Relaxed structures: Zr8Co2N

A uniaxial stress strained Zr8Co2N along [010]. Positive strain is tensile. Indices refer to the conventional cell of the ordered crystal (C2/m). The atoms and the rest of the lattice relaxed, so that the only stress is the imposed one.

Zr8Co2N (C2/m), relaxed in PBEsol (VASP):
{"group": "C2/m", "cell": {"a": 15.821, "b": 3.267, "c": 7.803, "beta": 95.82}, "sites": [["Co", "4i", 0.1776, 0.5, 0.7471], ["N", "2a", 0, 0, 0], ["Zr", "4i", 0.0138, 0.5, 0.1941], ["Zr", "4i", 0.0916, 0, 0.54], ["Zr", "4i", 0.148, 0, 0.9885], ["Zr", "4i", 0.2108, 0.5, 0.3363]]}

Zr8Co2N (C2/m), -2.4% uniaxial strain along [010], relaxed in r2SCAN (VASP):
{"group": "C2/m", "cell": {"a": 16.077, "b": 3.215, "c": 8.01, "beta": 96.25}, "sites": [["Co", "4i", 0.1784, 0.5, 0.7478], ["N", "2a", 0, 0, 0], ["Zr", "4i", 0.0155, 0.5, 0.1921], ["Zr", "4i", 0.0911, 0, 0.5436], ["Zr", "4i", 0.1488, 0, 0.9857], ["Zr", "4i", 0.2096, 0.5, 0.336]]}

Zr8Co2N (C2/m), -2.4% uniaxial strain along [010], relaxed in PBEsol (VASP):
{"group": "C2/m", "cell": {"a": 15.858, "b": 3.188, "c": 7.908, "beta": 96.31}, "sites": [["Co", "4i", 0.1794, 0.5, 0.7496], ["N", "2a", 0, 0, 0], ["Zr", "4i", 0.0145, 0.5, 0.1936], ["Zr", "4i", 0.0912, 0, 0.5436], ["Zr", "4i", 0.1488, 0, 0.9885], ["Zr", "4i", 0.2086, 0.5, 0.3381]]}

Zr8Co2N (C2/m), -1.2% uniaxial strain along [010], relaxed in r2SCAN (VASP):
{"group": "C2/m", "cell": {"a": 16.052, "b": 3.254, "c": 7.961, "beta": 95.98}, "sites": [["Co", "4i", 0.1776, 0.5, 0.7466], ["N", "2a", 0, 0, 0], ["Zr", "4i", 0.015, 0.5, 0.1923], ["Zr", "4i", 0.0913, 0, 0.542], ["Zr", "4i", 0.1484, 0, 0.9856], ["Zr", "4i", 0.2106, 0.5, 0.3351]]}

Zr8Co2N (C2/m), -1.2% uniaxial strain along [010], relaxed in PBEsol (VASP):
{"group": "C2/m", "cell": {"a": 15.838, "b": 3.227, "c": 7.856, "beta": 96.06}, "sites": [["Co", "4i", 0.1785, 0.5, 0.7483], ["N", "2a", 0, 0, 0], ["Zr", "4i", 0.0141, 0.5, 0.1937], ["Zr", "4i", 0.0914, 0, 0.5419], ["Zr", "4i", 0.1485, 0, 0.9885], ["Zr", "4i", 0.2097, 0.5, 0.3372]]}

Zr8Co2N (C2/m), +1.2% uniaxial strain along [010], relaxed in r2SCAN (VASP):
{"group": "C2/m", "cell": {"a": 16.005, "b": 3.333, "c": 7.862, "beta": 95.49}, "sites": [["Co", "4i", 0.1759, 0.5, 0.7444], ["N", "2a", 0, 0, 0], ["Zr", "4i", 0.0141, 0.5, 0.1929], ["Zr", "4i", 0.0917, 0, 0.5384], ["Zr", "4i", 0.1475, 0, 0.9857], ["Zr", "4i", 0.2128, 0.5, 0.3331]]}

Zr8Co2N (C2/m), +1.2% uniaxial strain along [010], relaxed in PBEsol (VASP):
{"group": "C2/m", "cell": {"a": 15.804, "b": 3.306, "c": 7.75, "beta": 95.6}, "sites": [["Co", "4i", 0.1769, 0.5, 0.746], ["N", "2a", 0, 0, 0], ["Zr", "4i", 0.0134, 0.5, 0.1944], ["Zr", "4i", 0.0919, 0, 0.5382], ["Zr", "4i", 0.1476, 0, 0.9885], ["Zr", "4i", 0.2118, 0.5, 0.3353]]}

Zr8Co2N (C2/m), +2.4% uniaxial strain along [010], relaxed in r2SCAN (VASP):
{"group": "C2/m", "cell": {"a": 15.977, "b": 3.373, "c": 7.816, "beta": 95.29}, "sites": [["Co", "4i", 0.1754, 0.5, 0.7437], ["N", "2a", 0, 0, 0], ["Zr", "4i", 0.0137, 0.5, 0.1933], ["Zr", "4i", 0.092, 0, 0.537], ["Zr", "4i", 0.147, 0, 0.9857], ["Zr", "4i", 0.2136, 0.5, 0.3321]]}

Zr8Co2N (C2/m), +2.4% uniaxial strain along [010], relaxed in PBEsol (VASP):
{"group": "C2/m", "cell": {"a": 15.781, "b": 3.345, "c": 7.7, "beta": 95.41}, "sites": [["Co", "4i", 0.1763, 0.5, 0.745], ["N", "2a", 0, 0, 0], ["Zr", "4i", 0.0131, 0.5, 0.1948], ["Zr", "4i", 0.0921, 0, 0.5366], ["Zr", "4i", 0.1471, 0, 0.9884], ["Zr", "4i", 0.2126, 0.5, 0.3343]]}

Zr8Co2N (C2/m), +2.4% uniaxial strain along [010], other dimensions held, relaxed in r2SCAN (VASP):
{"group": "C2/m", "cell": {"a": 16.027, "b": 3.373, "c": 7.912, "beta": 95.72}, "sites": [["Co", "4i", 0.1756, 0.5, 0.7438], ["N", "2a", 0, 0, 0], ["Zr", "4i", 0.0143, 0.5, 0.1916], ["Zr", "4i", 0.092, 0, 0.5395], ["Zr", "4i", 0.1471, 0, 0.9846], ["Zr", "4i", 0.2134, 0.5, 0.3324]]}

Zr8Co2N (C2/m), +2.4% uniaxial strain along [010], other dimensions held, relaxed in PBEsol (VASP):
{"group": "C2/m", "cell": {"a": 15.822, "b": 3.345, "c": 7.802, "beta": 95.82}, "sites": [["Co", "4i", 0.1766, 0.5, 0.7454], ["N", "2a", 0, 0, 0], ["Zr", "4i", 0.0136, 0.5, 0.1931], ["Zr", "4i", 0.0921, 0, 0.5391], ["Zr", "4i", 0.1472, 0, 0.9873], ["Zr", "4i", 0.2124, 0.5, 0.3348]]}
